Relaxed structures: Cu3VS4

In Cu3VS4, one V atom in 4 was replaced by Ti, Mo or Sn. All runs used one cell of 32 atoms, in which the atoms and the lattice relaxed.

Cu3VS4 (P-43m), relaxed in PBE+U (our DFT code):
{"group": "P-43m", "cell": {"a": 5.567}, "sites": [["Cu", "3d", 0, 0, 0.5], ["S", "4e", 0.2287, 0.2287, 0.7713], ["V", "1a", 0, 0, 0]]}

Cu3VS4 (P-43m), relaxed in r2SCAN+D3(BJ)-ATM (our DFT code):
{"group": "P-43m", "cell": {"a": 5.339}, "sites": [["Cu", "3d", 0, 0, 0.5], ["S", "4e", 0.2384, 0.2384, 0.7616], ["V", "1a", 0, 0, 0]]}

Ti substituting for V in Cu3VS4 (P-43m), 1 in 4, relaxed in PBE (VASP):
{"group": "I-43m", "cell": {"a": 10.912}, "sites": [["Cu", "12d", 0, 0.25, 0.5], ["Cu", "12e", 0, 0, 0.2519], ["S", "8c", 0.1208, 0.1208, 0.8792], ["S", "24g", 0.1169, 0.3829, 0.6171], ["Ti", "2a", 0, 0, 0], ["V", "6b", 0, 0, 0.5]]}

Ti substituting for V in Cu3VS4 (P-43m), 1 in 4, relaxed in PBE+U (our DFT code):
{"group": "I-43m", "cell": {"a": 11.159}, "sites": [["Cu", "12d", 0, 0.25, 0.5], ["Cu", "12e", 0, 0, 0.251], ["S", "8c", 0.1183, 0.1183, 0.8817], ["S", "24g", 0.1137, 0.386, 0.614], ["Ti", "2a", 0, 0, 0], ["V", "6b", 0, 0, 0.5]]}

Ti substituting for V in Cu3VS4 (P-43m), 1 in 4, relaxed in r2SCAN+D3(BJ)-ATM (our DFT code):
{"group": "I-43m", "cell": {"a": 10.718}, "sites": [["Cu", "12d", 0, 0.25, 0.5], ["Cu", "12e", 0, 0, 0.252], ["S", "8c", 0.1224, 0.1224, 0.8776], ["S", "24g", 0.1183, 0.3815, 0.6185], ["Ti", "2a", 0, 0, 0], ["V", "6b", 0, 0, 0.5]]}

Mo substituting for V in Cu3VS4 (P-43m), 1 in 4, spin-polarized, relaxed in PBE (VASP):
{"group": "I-43m", "cell": {"a": 10.905}, "sites": [["Cu", "12d", 0, 0.25, 0.5], ["Cu", "12e", 0, 0, 0.252], ["Mo", "2a", 0, 0, 0], ["S", "8c", 0.1207, 0.1207, 0.8793], ["S", "24g", 0.1172, 0.3823, 0.6177], ["V", "6b", 0, 0, 0.5]]}

Mo substituting for V in Cu3VS4 (P-43m), 1 in 4, spin-polarized, relaxed in PBE+U (our DFT code):
{"group": "I-43m", "cell": {"a": 11.154}, "sites": [["Cu", "12d", 0, 0.25, 0.5], ["Cu", "12e", 0, 0, 0.2514], ["Mo", "2a", 0, 0, 0], ["S", "8c", 0.1163, 0.1163, 0.8837], ["S", "24g", 0.1153, 0.1153, 0.3844], ["V", "6b", 0, 0, 0.5]]}

Mo substituting for V in Cu3VS4 (P-43m), 1 in 4, spin-polarized, relaxed in r2SCAN+D3(BJ)-ATM (our DFT code):
{"group": "I-43m", "cell": {"a": 10.712}, "sites": [["Cu", "12d", 0, 0.25, 0.5], ["Cu", "12e", 0, 0, 0.2524], ["Mo", "2a", 0, 0, 0], ["S", "8c", 0.1228, 0.1228, 0.8772], ["S", "24g", 0.1185, 0.3808, 0.6192], ["V", "6b", 0, 0, 0.5]]}

Sn substituting for V in Cu3VS4 (P-43m), 1 in 4, relaxed in PBE (VASP):
{"group": "I-43m", "cell": {"a": 10.983}, "sites": [["Cu", "12d", 0, 0.25, 0.5], ["Cu", "12e", 0, 0, 0.2579], ["S", "8c", 0.1272, 0.1272, 0.8728], ["S", "24g", 0.1154, 0.3831, 0.6169], ["Sn", "2a", 0, 0, 0], ["V", "6b", 0, 0, 0.5]]}

Sn substituting for V in Cu3VS4 (P-43m), 1 in 4, relaxed in PBE+U (our DFT code):
{"group": "I-43m", "cell": {"a": 11.236}, "sites": [["Cu", "12d", 0, 0.25, 0.5], ["Cu", "12e", 0, 0, 0.2558], ["S", "8c", 0.124, 0.124, 0.876], ["S", "24g", 0.1121, 0.3863, 0.6137], ["Sn", "2a", 0, 0, 0], ["V", "6b", 0, 0, 0.5]]}

Sn substituting for V in Cu3VS4 (P-43m), 1 in 4, relaxed in r2SCAN+D3(BJ)-ATM (our DFT code):
{"group": "I-43m", "cell": {"a": 10.753}, "sites": [["Cu", "12d", 0, 0.25, 0.5], ["Cu", "12e", 0, 0, 0.2558], ["S", "8c", 0.1299, 0.1299, 0.8701], ["S", "24g", 0.1175, 0.3812, 0.6188], ["Sn", "2a", 0, 0, 0], ["V", "6b", 0, 0, 0.5]]}
